Relaxed structures: Ti5VO10

The amount of N in Ti5VO10 was varied, by putting it in place of one O atom (site 1 of 6) in cells of 32 and 16 atoms. In each cell the atoms and the lattice relaxed.

N substituting for O (site 1 of 6) in Ti5VO10 (Amm2), 5% N, spin-polarized, relaxed in PBEsol:
32
Lattice="0 1.918 4.7531 0 -5.7538 4.7529 9.8165 0 0" pbc="T T T"
O 1.826 -0.007 1.737
O 7.991 -0.007 1.737
Ti 4.908 -1.882 1.904
O 0 -1.913 2.205
N 4.908 -0.009 2.447
V 0 -0.009 2.864
O 3.095 -1.95 2.991
O 6.722 -1.95 2.991
Ti 3.144 -0.01 3.356
Ti 6.673 -0.01 3.356
Ti 3.037 -3.828 3.461
Ti 6.779 -3.828 3.461
O 1.271 -3.831 4.325
O 8.545 -3.831 4.325
O 1.282 -0.005 4.282
O 8.535 -0.005 4.282
O 3.623 -3.801 5.245
O 6.193 -3.801 5.245
O 3.627 -0.032 5.189
O 6.189 -0.032 5.189
Ti 1.811 -0.004 6.008
Ti 8.006 -0.004 6.008
Ti 1.812 -3.833 6.081
Ti 8.004 -3.833 6.081
O 1.789 -1.912 6.491
O 8.027 -1.912 6.491
Ti 4.908 -3.869 6.705
O 0 -3.84 6.988
O 4.908 -1.91 7.419
V 0 -1.907 7.63
O 3.09 -3.805 7.8
O 6.727 -3.805 7.8

N substituting for O (site 1 of 6) in Ti5VO10 (Amm2), 10% N, spin-polarized, relaxed in PBEsol:
16
Lattice="0 3.8249 0 0 -1.9124 -4.7372 -9.8646 0 0" pbc="T T T"
O -6.225 0 -4.269
O -3.64 0 -4.269
Ti -8.062 0 -3.46
Ti -1.803 0 -3.46
O -8.03 1.912 -2.99
O -1.835 1.912 -2.99
Ti -4.932 0 -2.814
O 0 0 -2.535
N -4.932 1.912 -2.166
V 0 1.912 -1.866
O -6.79 0 -1.732
O -3.074 0 -1.732
Ti -6.706 1.912 -1.365
Ti -3.158 1.912 -1.365
O -8.587 1.912 -0.442
O -1.278 1.912 -0.442
